Relaxed structures: UNi4Zn

In UNi4Zn, one Zn atom in 4 was replaced by Li, Cu or In. All runs used one cell of 24 atoms, in which the atoms and the lattice relaxed.

UNi4Zn (F-43m), relaxed in r2SCAN:
{"group": "F-43m", "cell": {"a": 6.792}, "sites": [["Ni", "16e", 0.1236, 0.1236, 0.3764], ["U", "4a", 0, 0, 0], ["Zn", "4d", 0.25, 0.25, 0.75]]}

UNi4Zn (F-43m), relaxed in PBEsol+SOC:
{"group": "F-43m", "cell": {"a": 6.768}, "sites": [["Ni", "16e", 0.1239, 0.1239, 0.3761], ["U", "4a", 0, 0, 0], ["Zn", "4d", 0.25, 0.25, 0.75]]}

UNi4Zn (F-43m), relaxed in HSE06:
{"group": "F-43m", "cell": {"a": 6.777}, "sites": [["Ni", "16e", 0.1238, 0.1238, 0.3762], ["U", "4a", 0, 0, 0], ["Zn", "4d", 0.25, 0.25, 0.75]]}

UNi4Zn (F-43m), relaxed in HISS:
{"group": "F-43m", "cell": {"a": 6.745}, "sites": [["Ni", "16e", 0.1238, 0.1238, 0.3762], ["U", "4a", 0, 0, 0], ["Zn", "4d", 0.25, 0.25, 0.75]]}

Li substituting for Zn in UNi4Zn (F-43m), 1 in 4, relaxed in r2SCAN:
{"group": "P-43m", "cell": {"a": 6.787}, "sites": [["Li", "1a", 0, 0, 0], ["Ni", "4e", 0.3739, 0.3739, 0.6261], ["Ni", "12i", 0.1265, 0.1265, 0.6265], ["U", "4e", 0.2476, 0.2476, 0.2476], ["Zn", "3c", 0, 0.5, 0.5]]}

Li substituting for Zn in UNi4Zn (F-43m), 1 in 4, relaxed in PBEsol:
{"group": "P-43m", "cell": {"a": 6.76}, "sites": [["Li", "1a", 0, 0, 0], ["Ni", "4e", 0.3741, 0.3741, 0.6259], ["Ni", "12i", 0.1263, 0.1263, 0.6263], ["U", "4e", 0.2477, 0.2477, 0.2477], ["Zn", "3c", 0, 0.5, 0.5]]}

Li substituting for Zn in UNi4Zn (F-43m), 1 in 4, relaxed in PBEsol+SOC:
{"group": "P-43m", "cell": {"a": 6.763}, "sites": [["Li", "1a", 0, 0, 0], ["Ni", "4e", 0.3741, 0.3741, 0.6259], ["Ni", "12i", 0.1263, 0.1263, 0.6261], ["U", "4e", 0.2477, 0.2477, 0.2477], ["Zn", "3c", 0, 0.5, 0.5]]}

Li substituting for Zn in UNi4Zn (F-43m), 1 in 4, relaxed in HSE06:
{"group": "P-43m", "cell": {"a": 6.769}, "sites": [["Li", "1a", 0, 0, 0], ["Ni", "4e", 0.374, 0.374, 0.626], ["Ni", "12i", 0.1262, 0.1262, 0.6266], ["U", "4e", 0.2474, 0.2474, 0.2474], ["Zn", "3c", 0, 0.5, 0.5]]}

Li substituting for Zn in UNi4Zn (F-43m), 1 in 4, relaxed in HISS:
{"group": "P-43m", "cell": {"a": 6.738}, "sites": [["Li", "1a", 0, 0, 0], ["Ni", "4e", 0.374, 0.374, 0.626], ["Ni", "12i", 0.1263, 0.1263, 0.6265], ["U", "4e", 0.2474, 0.2474, 0.2474], ["Zn", "3c", 0, 0.5, 0.5]]}

Cu substituting for Zn in UNi4Zn (F-43m), 1 in 4, relaxed in r2SCAN:
{"group": "P-43m", "cell": {"a": 6.778}, "sites": [["Cu", "1a", 0, 0, 0], ["Ni", "4e", 0.374, 0.374, 0.626], ["Ni", "12i", 0.1266, 0.1266, 0.6261], ["U", "4e", 0.2464, 0.2464, 0.2464], ["Zn", "3c", 0, 0.5, 0.5]]}

Cu substituting for Zn in UNi4Zn (F-43m), 1 in 4, relaxed in PBEsol:
{"group": "P-43m", "cell": {"a": 6.751}, "sites": [["Cu", "1a", 0, 0, 0], ["Ni", "4e", 0.3741, 0.3741, 0.6259], ["Ni", "12i", 0.1264, 0.1264, 0.6261], ["U", "4e", 0.2465, 0.2465, 0.2465], ["Zn", "3c", 0, 0.5, 0.5]]}

Cu substituting for Zn in UNi4Zn (F-43m), 1 in 4, relaxed in PBEsol+SOC:
{"group": "P-43m", "cell": {"a": 6.755}, "sites": [["Cu", "1a", 0, 0, 0], ["Ni", "4e", 0.3743, 0.3743, 0.6257], ["Ni", "12i", 0.1264, 0.1264, 0.6259], ["U", "4e", 0.2465, 0.2465, 0.2465], ["Zn", "3c", 0, 0.5, 0.5]]}

Cu substituting for Zn in UNi4Zn (F-43m), 1 in 4, relaxed in HSE06:
{"group": "P-43m", "cell": {"a": 6.763}, "sites": [["Cu", "1a", 0, 0, 0], ["Ni", "4e", 0.3742, 0.3742, 0.6258], ["Ni", "12i", 0.1265, 0.1265, 0.626], ["U", "4e", 0.2461, 0.2461, 0.2461], ["Zn", "3c", 0, 0.5, 0.5]]}

Cu substituting for Zn in UNi4Zn (F-43m), 1 in 4, relaxed in HISS:
{"group": "P-43m", "cell": {"a": 6.732}, "sites": [["Cu", "1a", 0, 0, 0], ["Ni", "4e", 0.3742, 0.3742, 0.6258], ["Ni", "12i", 0.1266, 0.1266, 0.6258], ["U", "4e", 0.246, 0.246, 0.246], ["Zn", "3c", 0, 0.5, 0.5]]}

In substituting for Zn in UNi4Zn (F-43m), 1 in 4, relaxed in r2SCAN:
{"group": "P-43m", "cell": {"a": 6.833}, "sites": [["In", "1a", 0, 0, 0], ["Ni", "4e", 0.3735, 0.3735, 0.6265], ["Ni", "12i", 0.1273, 0.1273, 0.6239], ["U", "4e", 0.2559, 0.2559, 0.2559], ["Zn", "3c", 0, 0.5, 0.5]]}

In substituting for Zn in UNi4Zn (F-43m), 1 in 4, relaxed in PBEsol:
{"group": "P-43m", "cell": {"a": 6.804}, "sites": [["In", "1a", 0, 0, 0], ["Ni", "4e", 0.3736, 0.3736, 0.6264], ["Ni", "12i", 0.1272, 0.1272, 0.6238], ["U", "4e", 0.2557, 0.2557, 0.2557], ["Zn", "3c", 0, 0.5, 0.5]]}

In substituting for Zn in UNi4Zn (F-43m), 1 in 4, relaxed in PBEsol+SOC:
{"group": "P-43m", "cell": {"a": 6.809}, "sites": [["In", "1a", 0, 0, 0], ["Ni", "4e", 0.3738, 0.3738, 0.6262], ["Ni", "12i", 0.127, 0.127, 0.6239], ["U", "4e", 0.2557, 0.2557, 0.2557], ["Zn", "3c", 0, 0.5, 0.5]]}

In substituting for Zn in UNi4Zn (F-43m), 1 in 4, relaxed in HSE06:
{"group": "P-43m", "cell": {"a": 6.815}, "sites": [["In", "1a", 0, 0, 0], ["Ni", "4e", 0.3737, 0.3737, 0.6263], ["Ni", "12i", 0.1273, 0.1273, 0.6236], ["U", "4e", 0.2559, 0.2559, 0.2559], ["Zn", "3c", 0, 0.5, 0.5]]}

In substituting for Zn in UNi4Zn (F-43m), 1 in 4, relaxed in HISS:
{"group": "P-43m", "cell": {"a": 6.783}, "sites": [["In", "1a", 0, 0, 0], ["Ni", "4e", 0.3737, 0.3737, 0.6263], ["Ni", "12i", 0.1272, 0.1272, 0.6236], ["U", "4e", 0.256, 0.256, 0.256], ["Zn", "3c", 0, 0.5, 0.5]]}
